YCo6Ge6 (Cmcm)

The starting structure is that of HoFe6Ge6 (Cmcm), with Fe replaced by Co, and Ho replaced by Y.

Method
VASP relaxed the atoms and the lattice in PBE, with PBE PAW potentials (Co, Ge_d, Y_sv), a 520 eV cutoff, Gaussian smearing of 0.1 eV and 4×4×5 k-points along the computed cell's own vectors. The spins are collinear and spin–orbit coupling is left out, so no moment has an orbital part. An atom's moment is the part within a sphere round it, so the atoms' moments needn't add up to the cell's.

Computing times, on virtual CPUs of a shared server
Method | k-points | Work | Runs | Total CPU time
PBE (VASP) | 4×4×5 | 1 cell of 26 atoms, relaxed | 4 | 11 h
A total includes any relaxation, mostly from another method's geometry, and further runs for band edges, spin states, other properties or references, whose cells and meshes can differ.

The PBE formation energy is against the pure elements, each relaxed by the same method, and has no fitted corrections. In a test on known compounds, such values lay typically 0.05 eV per atom from measured enthalpies, and over 0.18 in one case of ten. It doesn't show whether the crystal is stable against other compounds.

Structure
The crystal is orthorhombic, Cmcm (No. 63), with a = 7.858 Å, b = 17.633 Å, c = 5.099 Å. These and the sites are of the conventional cell, and the computed one has 26 atoms.

Element | Site | Position | Spin moment in PBE (μB)
Co | 8d | 1/4, 1/4, 0 | 0.00
Co | 8e | 0.2510, 0, 0 | 0.00
Co | 8g | 0.2513, 0.1249, 1/4 | 0.00
Ge | 4c | 0, 0.0418, 1/4 | 0.00
Ge | 4c | 0, 0.5408, 1/4 | 0.00
Ge | 4c | 0, 0.2110, 1/4 | 0.00
Ge | 4c | 0, 0.7048, 1/4 | 0.00
Ge | 8g | 0.1553, 0.3757, 1/4 | 0.00
Y | 4c | 0, 0.1271, 3/4 | 0.00

Results
Property | Method and value
Net spin moment of the 26-atom cell | PBE gives 0.00 μB
Formation energy | PBE gives −0.342 eV/atom
Volume | PBE gives 13.59 Å³ per atom

In PBE the state given has no atom with a moment of 0.1 μB or more, and no gap or one of under 0.1 eV. Its spins started with sizes of 2.5 μB on Co. The crystal was first relaxed from a start with parallel spins, and two other patterns of signs were then tried at that geometry. Both ended with much the same moments as the first. An order that wasn't tried may lie lower. The relaxation kept the symmetry of the atoms and their starting spins. Any distortions of under 0.02 Å were then averaged out.